Relaxed structures: Sb2OTe2

In Sb2OTe2, every Sb atom was replaced by P or Bi. Each began in the structure of Sb2OTe2, and the atoms and the lattice relaxed within its symmetry.

Bi2OTe2 (P4/nmm), unstable to distortion according to a learned potential, relaxed in PBE+D3(BJ) (VASP):
{"group": "P4/nmm", "origin": 2, "cell": {"a": 4.198, "c": 15.767}, "sites": [["Bi", "2c", 0.25, 0.25, 0.4245], ["Bi", "2c", 0.25, 0.25, 0.8599], ["O", "2b", 0.25, 0.75, 0.5], ["Te", "2c", 0.25, 0.25, 0.0899], ["Te", "2c", 0.25, 0.25, 0.6782]]}
